Relaxed structures: SrRuRhSi2

Films of SrRuRhSi2 with (100) faces were cut to different thicknesses. Each has the bulk's composition, and bare surfaces. The in-plane lattice was held at the bulk's, and all atoms relaxed.

SrRuRhSi2 (I-4m2), relaxed in PBEsol (VASP):
{"group": "I-4m2", "cell": {"a": 4.157, "c": 10.183}, "sites": [["Rh", "2d", 0, 0.5, 0.75], ["Ru", "2c", 0, 0.5, 0.25], ["Si", "4e", 0, 0, 0.3618], ["Sr", "2a", 0, 0, 0]]}

The (100) surface of SrRuRhSi2 (I-4m2), 4.2 Å film, relaxed in r2SCAN (VASP):
10
Lattice="4.1813 0 0 0 10.3949 0 0 0 15.0785" pbc="T T F"
Sr 2.091 5.194 6.378
Si 2.091 8.963 6.546
Si 2.091 1.42 6.584
Ru 0 2.434 6.632
Rh 0 7.976 6.592
Ru 2.091 7.631 8.446
Rh 2.091 2.779 8.487
Si 0 3.765 8.532
Si 0 6.618 8.494
Sr 0 10.391 8.7

The (100) surface of SrRuRhSi2 (I-4m2), 4.2 Å film, relaxed in PBEsol (VASP):
10
Lattice="4.1568 0 0 0 10.183 0 0 0 15.0785" pbc="T T F"
Sr 2.078 5.099 6.339
Si 2.078 1.314 6.606
Ru 0 2.37 6.62
Rh 0 7.823 6.617
Si 2.078 8.851 6.59
Rh 2.078 2.732 8.462
Si 0 3.759 8.488
Si 0 6.406 8.472
Ru 2.078 7.461 8.459
Sr 0 0.008 8.739

The (100) surface of SrRuRhSi2 (I-4m2), 6.2 Å film, relaxed in r2SCAN (VASP):
15
Lattice="4.1813 0 0 0 10.3949 0 0 0 17.1569" pbc="T T F"
Sr 2.091 5.2 6.262
Si 2.091 1.598 6.514
Si 2.091 8.791 6.535
Ru 0 2.63 6.61
Rh 0 7.798 6.669
Sr 0 0.032 8.578
Rh 2.091 2.73 8.578
Si 0 3.908 8.578
Si 0 6.428 8.578
Ru 2.091 7.634 8.578
Ru 0 2.63 10.547
Rh 0 7.798 10.488
Si 2.091 1.598 10.643
Si 2.091 8.791 10.622
Sr 2.091 5.2 10.895

The (100) surface of SrRuRhSi2 (I-4m2), 6.2 Å film, relaxed in PBEsol (VASP):
15
Lattice="4.1568 0 0 0 10.183 0 0 0 17.1569" pbc="T T F"
Sr 2.078 5.092 6.307
Si 2.078 1.439 6.526
Si 2.078 8.741 6.546
Ru 0 2.535 6.609
Rh 0 7.682 6.665
Sr 0 0.026 8.578
Rh 2.078 2.617 8.578
Si 0 3.796 8.578
Si 0 6.33 8.578
Ru 2.078 7.533 8.578
Ru 0 2.535 10.548
Rh 0 7.682 10.492
Si 2.078 1.439 10.631
Si 2.078 8.741 10.611
Sr 2.078 5.092 10.85

The (100) surface of SrRuRhSi2 (I-4m2), 8.3 Å film, relaxed in r2SCAN (VASP):
20
Lattice="4.1813 0 0 0 10.3949 0 0 0 19.2354" pbc="T T F"
Sr 2.091 5.202 6.275
Si 2.091 1.776 6.47
Si 2.091 8.599 6.462
Ru 0 2.743 6.644
Rh 0 7.683 6.667
Sr 0 0.008 8.316
Rh 2.091 2.706 8.637
Ru 2.091 7.681 8.613
Si 0 3.882 8.695
Si 0 6.496 8.683
Si 2.091 9.079 10.541
Si 2.091 1.299 10.553
Ru 0 2.483 10.623
Rh 0 7.903 10.599
Sr 2.091 5.206 10.92
Rh 2.091 2.486 12.568
Ru 2.091 7.941 12.592
Si 0 3.402 12.773
Si 0 6.974 12.766
Sr 0 0.005 12.96

The (100) surface of SrRuRhSi2 (I-4m2), 8.3 Å film, relaxed in PBEsol (VASP):
20
Lattice="4.1568 0 0 0 10.183 0 0 0 19.2354" pbc="T T F"
Sr 2.078 5.086 6.299
Si 2.078 1.576 6.497
Si 2.078 8.612 6.487
Ru 0 2.612 6.641
Rh 0 7.603 6.651
Sr 0 0.011 8.424
Rh 2.078 2.608 8.633
Si 0 6.374 8.634
Ru 2.078 7.559 8.597
Si 0 3.782 8.664
Si 2.078 1.283 10.601
Ru 0 2.467 10.639
Rh 0 7.7 10.603
Si 2.078 8.874 10.571
Sr 2.078 5.102 10.811
Rh 2.078 2.512 12.584
Ru 2.078 7.703 12.594
Si 0 3.52 12.748
Si 0 6.667 12.738
Sr 0 10.178 12.936
